Crystal record: Mn2Pd5Cu (I4/mmm)

The starting structure is a calculated one from the Alexandria database (agm005842544).

The geometry is from r2SCAN (VASP, 500 eV cutoff) under symmetry constraints. Values from PBEsol (VASP) and the machine-learned potential MACE-MPA-0 follow a separate relaxation.

Computing times, on virtual CPUs of a shared Intel Xeon server
Method | k-points | One run
r2SCAN (VASP) | 9×9×9 | not given
PBEsol (VASP) | 9×9×9 | not given
MACE-MPA-0 | n/a | under 1 s on 1 CPU
PBEsol+DMFT (w2dynamics) | 10×10×10 | 11 min on 16 CPUs
One run is the wall time to compute the 8-atom cell from scratch, at fixed geometry with those k-points, plus any analysis of its bands, orbitals and charges, which differs between methods. DMFT's k-points and times are for primitive cells, which can have fewer atoms, and one run covers its bands and all the iterations of its loop.

The formation energy's elemental references include antiferromagnetic fcc Mn. The density of states is a broadened average over interpolated bands, and can be 20% or more from the value at the Fermi level itself. Bulk Mn2Pd5Cu was computed with parallel spins. At its relaxed geometry under PBEsol, the lower of two antiparallel starts ends about 50 meV per magnetic atom higher, and no other order was tried.

Formation energy (eV/atom): r2SCAN gives −0.369, PBEsol gives −0.182, MACE-MPA-0 gives −0.247
Spin moment per atom (μB): r2SCAN gives 1.18, PBEsol gives 1.07
Volume per atom (Å³): r2SCAN gives 14.51, PBEsol gives 13.94, MACE-MPA-0 gives 14.97
Bulk modulus (GPa): MACE-MPA-0 gives 141
Density of states at E_F (states/eV per atom): r2SCAN gives 0.57, PBEsol gives 0.75

It has no band gap in r2SCAN, and the states at the Fermi level are mainly Pd d. Dynamical mean-field theory (PBEsol+DMFT in w2dynamics; U = 6 eV and J = 0.76 eV on Mn d; U = 5.1 eV and J = 0.7 eV on Pd d) describes the paramagnet at 600 K. Such results depend on U and J. The paramagnet is a bad metal, in which d electrons of Mn scatter too strongly to form quasiparticles, so it has no mass enhancement. It has unscreened d moments of up to 4.1 μB.

At 0 K, MACE-MPA-0 finds no imaginary vibration in a supercell of 64 atoms.

The crystal is tetragonal (I4/mmm). Its primitive cell in extended XYZ format, in Å:
8
Lattice="-2.7737 2.7737 3.7715 2.7737 -2.7737 3.7715 2.7737 2.7737 -3.7715" pbc="T T T"
Mn 0 2.774 0
Mn 2.774 0 0
Cu 0 0 3.771
Pd 0 0 0
Pd 1.387 1.387 1.886
Pd -1.387 1.387 1.886
Pd 1.387 1.387 -1.886
Pd 1.387 -1.387 1.886